Relaxed structures: MnFe7B8

In MnFe7B8, every Fe atom was replaced by Ti or Re. Each began in the structure of MnFe7B8, and the atoms and the lattice relaxed within its symmetry.

MnRe7B8 (Cm), held on the lattice of MnFe7B8, relaxed in PBEsol (VASP):
{"group": "Cm", "cell": {"a": 7.951, "b": 5.894, "c": 5.312, "beta": 90.02}, "sites": [["B", "2a", 0.172, 0.5, 0.0322], ["B", "2a", 0.1745, 0, 0.0392], ["B", "2a", 0.3181, 0, 0.533], ["B", "2a", 0.3327, 0.5, 0.5228], ["B", "4b", 0.0631, 0.2366, 0.973], ["B", "4b", 0.4339, 0.2518, 0.4581], ["Mn", "2a", 0.4465, 0.5, 0.1955], ["Re", "2a", 0.0559, 0.5, 0.6871], ["Re", "2a", 0.0776, 0, 0.668], ["Re", "2a", 0.4226, 0, 0.1652], ["Re", "4b", 0.1859, 0.2706, 0.3194], ["Re", "4b", 0.3172, 0.2745, 0.828]]}
